In2Ga2BNP4 (Cm)

This crystal was derived from Ga4BNP4 (Cm; itself made from GaP by substitution) by replacing 50% of the Ga by In in an ordered pattern.

Method
Our DFT code relaxed the cell in HSE06, with our DFT code's soft PAW datasets, plane waves to 420 eV, Gaussian smearing of 0.1 eV. A copy was also relaxed with r2SCAN (our DFT code).

Computing times, on virtual CPUs of a shared Intel Xeon server
Method | k-points | One run
HSE06 (our DFT code) | 9×9×9 | 97 s on 16 CPUs
HSE06 (VASP) | 4×4×4 | not given
r2SCAN (our DFT code) | 9×9×9 | 4 min on 2 CPUs
MS1 (VASP) | 9×9×9 | not given
HISS (our DFT code) | 5×5×5 | 2.2 min on 2 CPUs
One run is the wall time to compute the 10-atom cell from scratch, at fixed geometry with those k-points, plus any analysis of its bands, orbitals and charges, which differs between methods. Semilocal runs correct the energies, forces and stresses of HSE06 (VASP) for a coarse k-mesh, and a single run's time leaves them out.

The formation energy's elemental references include orthorhombic P.

Structure
The crystal is monoclinic (Cm). Its primitive cell in JSON:
{"lattice_angstrom": [[0.0, -3.7052, 0.0], [-6.0625, 1.8526, 0.0364], [-1.6046, 1.8526, -8.087]], "species": ["B", "N", "P", "P", "P", "P", "In", "In", "Ga", "Ga"], "fractional": [[0.1666, 0.5403, 0.7928], [0.0259, 0.3131, 0.7386], [0.2286, 0.839, 0.6181], [0.3932, 0.4288, 0.3576], [0.5938, 0.0495, 0.1381], [0.7598, 0.6059, 0.9138], [0.9801, 0.0129, 0.9472], [0.6176, 0.8149, 0.4203], [0.4358, 0.2376, 0.634], [0.7987, 0.4079, 0.1895]]}

Stability
At 0 K, the machine-learned potential PET-OMAD-S finds no imaginary vibration in a supercell of 40 atoms. Its HSE06 energy of mixing from Ga4BNP4 and In4BNP4 in the Cm structure is +36 meV/atom.

Properties
Band gap (eV): HSE06 gives 0.73, r2SCAN gives 0.34
Formation energy (eV/atom): HSE06 gives −0.168, r2SCAN gives −0.212
Volume per atom (Å³): HSE06 gives 18.19, r2SCAN gives 18.26

In HSE06 the gap is indirect; the valence edge is mainly P p. Local-orbital LDA in the program CP2K disagrees on the band gap, giving 0.00 eV. PBEsol in our DFT code disagrees on the band gap, giving 0.00 eV. r2SCAN+SOC in our DFT code has no result, as its electronic state failed the program's own checks.